Relaxed structures: Li6VCl8

In Li6VCl8, a fraction x of the Cl atoms was replaced by Br. Every composition used one cell of 15 atoms with 8 of these sites, and the atoms and the lattice relaxed.

Li6VCl8 (Fm-3m), spin-polarized, relaxed in LDA (VASP):
{"group": "Fm-3m", "cell": {"a": 9.927}, "sites": [["Cl", "8c", 0.25, 0.25, 0.25], ["Cl", "24e", 0, 0, 0.2434], ["Li", "24d", 0, 0.25, 0.25], ["V", "4a", 0, 0, 0]]}

Li6VBr2Cl6 (Fm-3m), spin-polarized, relaxed in LDA (VASP):
{"group": "Fm-3m", "cell": {"a": 10.148}, "sites": [["Br", "8c", 0.25, 0.25, 0.25], ["Cl", "24e", 0, 0, 0.2393], ["Li", "24d", 0, 0.25, 0.25], ["V", "4a", 0, 0, 0]]}

Li6VBr4Cl4 (I4/mmm), spin-polarized, relaxed in LDA (VASP):
{"group": "I4/mmm", "cell": {"a": 7.366, "c": 10.08}, "sites": [["Br", "4d", 0, 0.5, 0.25], ["Br", "4e", 0, 0, 0.2555], ["Cl", "8h", 0.2331, 0.2331, 0], ["Li", "4c", 0, 0.5, 0], ["Li", "8f", 0.25, 0.25, 0.25], ["V", "2a", 0, 0, 0]]}

Li6VBr7Cl (I4mm), spin-polarized, relaxed in LDA (VASP):
{"group": "I4mm", "cell": {"a": 7.414, "c": 10.603}, "sites": [["Br", "2a", 0, 0, 0.2409], ["Br", "4b", 0, 0.5, 0.249], ["Br", "8c", 0.2454, 0.2454, 0.9992], ["Cl", "2a", 0, 0, 0.7684], ["Li", "4b", 0, 0.5, 0.4989], ["Li", "8c", 0.2437, 0.2437, 0.7498], ["V", "2a", 0, 0, 0.999]]}

Li6VBr8 (Fm-3m), spin-polarized, relaxed in LDA (VASP):
{"group": "Fm-3m", "cell": {"a": 10.595}, "sites": [["Br", "8c", 0.25, 0.25, 0.25], ["Br", "24e", 0, 0, 0.243], ["Li", "24d", 0, 0.25, 0.25], ["V", "4a", 0, 0, 0]]}
